Relaxed structures: Zn4InGaO7

Biaxial strain was applied to Zn4InGaO7 in the (0001) plane. Positive strain is tensile. Indices refer to the conventional cell of the ordered crystal (P63/mmc). The atoms and the rest of the lattice relaxed, so that the only stress is the imposed one.

Zn4InGaO7 (P63/mmc), relaxed in PBE (VASP):
{"group": "P6_3/mmc", "cell": {"a": 3.33, "c": 33.367}, "sites": [["Ga", "2d", "1/3", "2/3", 0.75], ["In", "2a", 0, 0, 0], ["O", "2b", 0, 0, 0.25], ["O", "4e", 0, 0, 0.1114], ["O", "4f", "1/3", "2/3", 0.533], ["O", "4f", "1/3", "2/3", 0.69], ["Zn", "4e", 0, 0, 0.1713], ["Zn", "4f", "1/3", "2/3", 0.5926]]}

Zn4InGaO7 (P63/mmc), -1.2% biaxial strain in the (0001) plane, relaxed in PBE (VASP):
{"group": "P6_3/mmc", "cell": {"a": 3.29, "c": 33.7}, "sites": [["Ga", "2d", "1/3", "2/3", 0.75], ["In", "2a", 0, 0, 0], ["O", "2b", 0, 0, 0.25], ["O", "4e", 0, 0, 0.1116], ["O", "4f", "1/3", "2/3", 0.5332], ["O", "4f", "1/3", "2/3", 0.6902], ["Zn", "4e", 0, 0, 0.1709], ["Zn", "4f", "1/3", "2/3", 0.5922]]}

Zn4InGaO7 (P63/mmc), +1.2% biaxial strain in the (0001) plane, relaxed in PBE (VASP):
{"group": "P6_3/mmc", "cell": {"a": 3.37, "c": 33.026}, "sites": [["Ga", "2d", "1/3", "2/3", 0.75], ["In", "2a", 0, 0, 0], ["O", "2b", 0, 0, 0.25], ["O", "4e", 0, 0, 0.1113], ["O", "4f", "1/3", "2/3", 0.5327], ["O", "4f", "1/3", "2/3", 0.6898], ["Zn", "4e", 0, 0, 0.1718], ["Zn", "4f", "1/3", "2/3", 0.5929]]}

Zn4InGaO7 (P63/mmc), +2.4% biaxial strain in the (0001) plane, relaxed in PBE (VASP):
{"group": "P6_3/mmc", "cell": {"a": 3.41, "c": 32.687}, "sites": [["Ga", "2d", "1/3", "2/3", 0.75], ["In", "2a", 0, 0, 0], ["O", "2b", 0, 0, 0.25], ["O", "4e", 0, 0, 0.1111], ["O", "4f", "1/3", "2/3", 0.5325], ["O", "4f", "1/3", "2/3", 0.6896], ["Zn", "4e", 0, 0, 0.1722], ["Zn", "4f", "1/3", "2/3", 0.5933]]}

Zn4InGaO7 (P63/mmc), +2.4% biaxial strain in the (0001) plane, other dimensions held, relaxed in PBE (VASP):
{"group": "P6_3/mmc", "cell": {"a": 3.41, "c": 33.368}, "sites": [["Ga", "2d", "1/3", "2/3", 0.75], ["In", "2a", 0, 0, 0], ["O", "2b", 0, 0, 0.25], ["O", "4e", 0, 0, 0.1114], ["O", "4f", "1/3", "2/3", 0.5326], ["O", "4f", "1/3", "2/3", 0.69], ["Zn", "4e", 0, 0, 0.172], ["Zn", "4f", "1/3", "2/3", 0.5928]]}
